Relaxed structures: VSe2H

Sheets with different numbers of (0001) layers were taken from layered VSe2H, stacked as in the bulk. Indices refer to the conventional cell of the ordered crystal (R3m). Each sheet stands free in vacuum, and its atoms and in-plane lattice relaxed.

VSe2H (R3m), relaxed in rVV10 (our DFT code):
{"group": "R3m", "cell": {"a": 3.296, "c": 19.915}, "sites": [["H", "3a", 0, 0, 0.3331], ["Se", "3a", 0, 0, 0.5807], ["Se", "3a", 0, 0, 0.7526], ["V", "3a", 0, 0, 0.0001]]}

VSe2H (R3m), relaxed in vdW-DF3-opt1 (Quantum ESPRESSO):
{"group": "R3m", "cell": {"a": 3.228, "c": 19.637}, "sites": [["H", "3a", 0, 0, 0.3331], ["Se", "3a", 0, 0, 0.5812], ["Se", "3a", 0, 0, 0.7521], ["V", "3a", 0, 0, 0.0001]]}

A sheet of VSe2H (R3m), 1 layer, relaxed in r2SCAN+D3(BJ) (our DFT code):
4
Lattice="3.2375 0 0 -1.6187 2.8037 0 0 0 16.4229" pbc="T T F"
Se 1.619 0.935 6.532
V 0 0 8.211
H 0 1.869 8.211
Se 1.619 0.935 9.89

A sheet of VSe2H (R3m), 1 layer, relaxed in rVV10 (our DFT code):
4
Lattice="3.2876 0 0 -1.6438 2.8472 0 0 0 16.4229" pbc="T T F"
Se 1.644 0.949 6.498
V 0 0 8.211
H 0 1.898 8.211
Se 1.644 0.949 9.924

A sheet of VSe2H (R3m), 1 layer, relaxed in vdW-DF3-opt1 (Quantum ESPRESSO):
4
Lattice="3.2206 0 0 -1.6103 2.7891 0 0 0 16.4229" pbc="T T F"
Se 1.61 0.93 6.533
V 0 0 8.211
H 0 1.859 8.211
Se 1.61 0.93 9.889

A sheet of VSe2H (R3m), 2 layers, relaxed in r2SCAN+D3(BJ) (our DFT code):
8
Lattice="3.2377 0 0 -1.6188 2.8039 0 0 0 23.0603" pbc="T T F"
Se 1.619 0.935 6.559
V 0 0 8.237
H 0 1.869 8.239
Se 1.619 0.935 9.914
Se 0 1.869 13.146
H 0 0 14.818
V 1.619 0.935 14.824
Se 0 1.869 16.501

A sheet of VSe2H (R3m), 2 layers, relaxed in rVV10 (our DFT code):
8
Lattice="3.2919 0 0 -1.6459 2.8508 0 0 0 23.0603" pbc="T T F"
Se 1.646 0.95 6.493
V 0 0 8.206
H 0 1.901 8.207
Se 1.646 0.95 9.918
Se 0 1.901 13.141
H 0 0 14.849
V 1.646 0.95 14.857
Se 0 1.901 16.567

A sheet of VSe2H (R3m), 2 layers, relaxed in vdW-DF3-opt1 (Quantum ESPRESSO):
8
Lattice="3.2242 0 0 -1.6121 2.7923 0 0 0 23.0603" pbc="T T F"
Se 1.612 0.931 6.571
V 0 0 8.249
H 0 1.862 8.249
Se 1.612 0.931 9.927
Se 0 1.862 13.132
H 0 0 14.806
V 1.612 0.931 14.814
Se 0 1.862 16.489

A sheet of VSe2H (R3m), 3 layers, relaxed in r2SCAN+D3(BJ) (our DFT code):
12
Lattice="3.2377 0 0 -1.6189 2.804 0 0 0 29.6977" pbc="T T F"
Se 1.619 0.935 6.593
V 0 0 8.271
H 0 1.869 8.272
Se 1.619 0.935 9.948
Se 0 1.869 13.173
H 0 0 14.845
V 1.619 0.935 14.85
Se 0 1.869 16.525
Se 0 0 19.75
H 1.619 0.935 21.421
V 0 1.869 21.428
Se 0 0 23.105

A sheet of VSe2H (R3m), 3 layers, relaxed in rVV10 (our DFT code):
12
Lattice="3.293 0 0 -1.6465 2.8518 0 0 0 29.6977" pbc="T T F"
Se 1.646 0.951 6.487
V 0 0 8.199
H 0 1.901 8.2
Se 1.646 0.951 9.911
Se 0 1.901 13.136
H 0 0 14.845
V 1.646 0.951 14.851
Se 0 1.901 16.561
Se 0 0 19.786
H 1.646 0.951 21.493
V 0 1.901 21.501
Se 0 0 23.211

A sheet of VSe2H (R3m), 3 layers, relaxed in vdW-DF3-opt1 (Quantum ESPRESSO):
12
Lattice="3.2252 0 0 -1.6126 2.7931 0 0 0 29.6977" pbc="T T F"
Se 1.613 0.931 6.597
V 0 0 8.274
H 0 1.862 8.274
Se 1.613 0.931 9.953
Se 0 1.862 13.17
H 0 0 14.845
V 1.613 0.931 14.851
Se 0 1.862 16.529
Se 0 0 19.744
H 1.613 0.931 21.419
V 0 1.862 21.425
Se 0 0 23.101

A sheet of VSe2H (R3m), 5 layers, relaxed in r2SCAN+D3(BJ) (our DFT code):
20
Lattice="3.2378 0 0 -1.6189 2.8041 0 0 0 42.9724" pbc="T T F"
Se 1.619 0.935 6.662
V 0 0 8.34
H 0 1.869 8.341
Se 1.619 0.935 10.016
Se 0 1.869 13.24
H 0 0 14.912
V 1.619 0.935 14.918
Se 0 1.869 16.592
Se 0 0 19.811
H 1.619 0.935 21.482
V 0 1.869 21.488
Se 0 0 23.162
Se 1.619 0.935 26.381
V 0 0 28.058
H 0 1.869 28.053
Se 1.619 0.935 29.732
Se 0 1.869 32.955
H 0 0 34.627
V 1.619 0.935 34.634
Se 0 1.869 36.31

A sheet of VSe2H (R3m), 5 layers, relaxed in rVV10 (our DFT code):
20
Lattice="3.294 0 0 -1.647 2.8527 0 0 0 42.9724" pbc="T T F"
Se 1.647 0.951 6.485
V 0 0 8.197
H 0 1.902 8.198
Se 1.647 0.951 9.908
Se 0 1.902 13.132
H 0 0 14.84
V 1.647 0.951 14.846
Se 0 1.902 16.555
Se 0 0 19.774
H 1.647 0.951 21.482
V 0 1.902 21.488
Se 0 0 23.198
Se 1.647 0.951 26.417
V 0 0 28.131
H 0 1.902 28.125
Se 1.647 0.951 29.841
Se 0 1.902 33.063
H 0 0 34.77
V 1.647 0.951 34.778
Se 0 1.902 36.488

A sheet of VSe2H (R3m), 5 layers, relaxed in vdW-DF3-opt1 (Quantum ESPRESSO):
20
Lattice="3.2265 0 0 -1.6132 2.7942 0 0 0 42.9724" pbc="T T F"
Se 1.613 0.931 6.693
V 0 0 8.37
H 0 1.863 8.37
Se 1.613 0.931 10.048
Se 0 1.863 13.24
H 0 0 14.914
V 1.613 0.931 14.921
Se 0 1.863 16.597
Se 0 0 19.808
H 1.613 0.931 21.483
V 0 1.863 21.489
Se 0 0 23.166
Se 1.613 0.931 26.375
H 0 1.863 28.049
V 0 0 28.056
Se 1.613 0.931 29.732
Se 0 1.863 32.924
H 0 0 34.598
V 1.613 0.931 34.604
Se 0 1.863 36.279
